Crystal record: InVS2Se2 (P3m1)

This crystal was modelled from BiVS2Se2 (P3m1; itself made from MoS2 by substitution) by replacing Bi by In.

Structure relaxed by PBE+D3(BJ) in our DFT code. Also run on that structure: r2SCAN+rVV10 (our DFT code) and LDA (VASP).

Computing times, on virtual CPUs of a shared Intel Xeon (Granite Rapids) server
Method | k-points | One run
PBE+D3(BJ) (our DFT code) | 12×12×3 | 2.3 min on 2 CPUs
LDA (VASP) | 12×12×3 | not given
r2SCAN+rVV10 (our DFT code) | 12×12×3 | 3.4 min on 1 CPU
HSE06 (our DFT code) | 7×7×2 | 9.6 min on 2 CPUs
One run is the wall time to compute the 6-atom cell from scratch, at fixed geometry with those k-points, plus any analysis of its bands, orbitals and charges, which differs between methods.

A machine-learned potential finds that this structure, once disturbed, distorts and gains at least 57 meV per atom. The density of states is a broadened average over interpolated bands, and can be 20% or more from the value at the Fermi level itself. The formation energy's elemental references include the S8 molecule. Bulk InVS2Se2 was computed with parallel spins. At its relaxed geometry under PBE+D3(BJ), the lower of two antiparallel starts ends within 15 meV per magnetic atom, so the true order is left open.

The crystal is trigonal (P3m1). Its primitive cell in extended XYZ format, in Å:
6
Lattice="3.4038 0 0 -1.7019 2.9478 0 0 0 12.2376" pbc="T T T"
S 1.702 0.983 4.464
S 0 0 10.937
V 0 0 3.115
Se 0 0 7.347
Se 1.702 0.983 1.498
In 1.702 0.983 9.352

Method | Formation energy (eV/atom) | Spin moment per atom (μB) | Volume per atom (Å³) | Density of states at E_F (states/eV per atom)
PBE+D3(BJ) | −0.416 | 0.14 | 20.46 | 0.58
r2SCAN+rVV10 | n/a | 0.15 | n/a | 0.41
LDA | n/a | 0.11 | n/a | 0.73

It has no band gap in PBE+D3(BJ), and the states at the Fermi level are mainly Se p, V d and S p.